K2Ag3Br5 (C2/m)

This crystal was derived from K2Li3Br5 (C2/m) by replacing Li by Ag.

How was it computed?
r2SCAN: meta-GGA DFT (VASP), gave the structure
HSE06: hybrid DFT (VASP), at the r2SCAN geometry
PBEsol: plane-wave DFT (VASP), relaxed for itself
SevenNet-l3i5+D3(BJ): machine-learned potential, relaxed for itself

Computing times, on virtual CPUs of a shared Intel Xeon server
Method | k-points | One run
r2SCAN (VASP) | 6×6×6 | not given
r2SCAN (GPAW) | 6×6×6 | 16 min on 8 CPUs
PBEsol (VASP) | 6×6×6 | not given
TPSS (VASP) | 6×6×6 | not given
HLE17 (VASP) | 6×6×6 | not given
DD-r2SCANH (VASP) | 4×4×4 | not given
HSE06 (VASP) | 4×4×4 | not given
SevenNet-l3i5+D3(BJ) | n/a | under 1 s on 1 CPU
One run is the wall time to compute the 10-atom cell from scratch, at fixed geometry with those k-points, plus any analysis of its bands, orbitals and charges, which differs between methods. One run of DD-r2SCANH (VASP) leaves out the run for its permittivity.

The formation energy's elemental references include the Br2 molecule.

Where are the atoms?
{"space_group": "C2/m (No. 12)", "abc_angstrom": [14.827, 4.359, 10.74], "angles": [90, 122.74, 90], "sites": [["Ag", "2a", 0, 0, 0], ["Ag", "4i", 0.605, 0, 0.3584], ["K", "4i", 0.1682, 0, 0.7596], ["Br", "2d", 0, 0.5, 0.5], ["Br", "4i", 0.1883, 0, 0.308], ["Br", "4i", 0.4051, 0, 0.0744]]}

K has 7 Br at 3.30 to 3.39 Å.

What does the calculation predict?
Property | r2SCAN | HSE06 | PBEsol | SevenNet-l3i5+D3(BJ)
Band gap (eV) | 2.41 | 3.24 | 1.74 | n/a
Formation energy (eV/atom) | −1.149 | n/a | −0.968 | −1.058
Volume per atom (Å³) | 29.19 | n/a | 28.00 | 28.42
Bulk modulus (GPa) | n/a | n/a | n/a | 25
Harmonic-mean electron mass (m_e) | 0.324 | n/a | 0.283 | n/a

In r2SCAN the gap is indirect; the valence edge is mainly Ag d and Br p; the conduction edge is mainly Ag s and Br s. The hybrid DD-r2SCANH in the program VASP disagrees on the band gap, giving 4.22 eV.

What is known of its stability?
At 0 K, SevenNet-l3i5+D3(BJ) finds no imaginary vibration in a supercell of 80 atoms.